Crystal record: SrCaNI (R3m)

SrCaNI was built from SrCaNBr (R3m) by replacing Br by I.

Method
The geometry is from r2SCAN (VASP, 520 eV cutoff) under symmetry constraints. Single-point runs followed with the hybrid HSE06 (VASP).

Computing times, on virtual CPUs of a shared AMD EPYC server
Method | k-points | One run
r2SCAN (VASP) | 9×9×9 | 3.7 min on 1 CPU
HLE17 (VASP) | 9×9×9 | 9.6 min on 1 CPU
RS-DDH (VASP) | 5×5×5 | 4.7 min on 8 CPUs
HSE06 (VASP) | 5×5×5 | 5.2 min on 8 CPUs
One run is the wall time to compute the 4-atom cell from scratch, at fixed geometry with those k-points, plus any analysis of its bands, orbitals and charges, which differs between methods. One run of RS-DDH (VASP) leaves out the run for its permittivity.

Spin-orbit coupling is left out of the properties listed below, though the crystal holds I. The formation energy's elemental references include the I2 molecule. For the thermal conductivity, force constants were fitted to randomly displaced supercells, with k-meshes of their own, for the phonons' Boltzmann equation with three-phonon, four-phonon and isotope scattering. The crystal is perfect, ordered and at its 0 K volume, and conduction and scattering by electrons are left out. With r2SCAN or PBEsol, half of about 90 measured crystals came within a fifth and nine in ten within a factor of 2, not counting the softest and most anharmonic, for which no value is given. Heat that tunnels between modes is added, by Wigner's formula. Where no program gave Born charges under r2SCAN, PBEsol's were used, which in eleven tests changed a value by up to 4%. A random alloy can conduct several times less than an ordered one, and tens of times less if its masses differ widely. A learned potential lacks long-range dipole forces, and is typically 10 to 25% from DFT.

Structure
The crystal is trigonal (R3m). Its primitive cell in JSON:
{"lattice_angstrom": [[-1.9565, 3.3887, 0.0], [1.9565, 3.3887, 0.0], [-1.9565, -1.1296, -7.5241]], "species": ["N", "Ca", "I", "Sr"], "fractional": [[0.27, 0.4599, 0.1899], [0.5512, 0.8977, 0.3465], [0.7777, 0.4445, 0.6668], [0.9961, 0.0079, 0.0118]]}

Stability
At 0 K, r2SCAN finds no imaginary vibration at the zone centre.

Properties
Property | Method and value
Band gap (eV) | r2SCAN gives 2.49, HSE06 gives 3.10
Formation energy (eV/atom) | r2SCAN gives −1.405
Volume per atom (Å³) | r2SCAN gives 24.94
Mean lattice thermal conductivity at 300 K (W/(m K)) | r2SCAN gives 3.00

In r2SCAN the gap is nearly direct; the valence edge is mainly N p; the conduction edge is mainly Ca d and Sr d. Local-orbital BLYP+D3(BJ) in the program SIESTA disagrees on the formation energy, giving −1.924 eV/atom.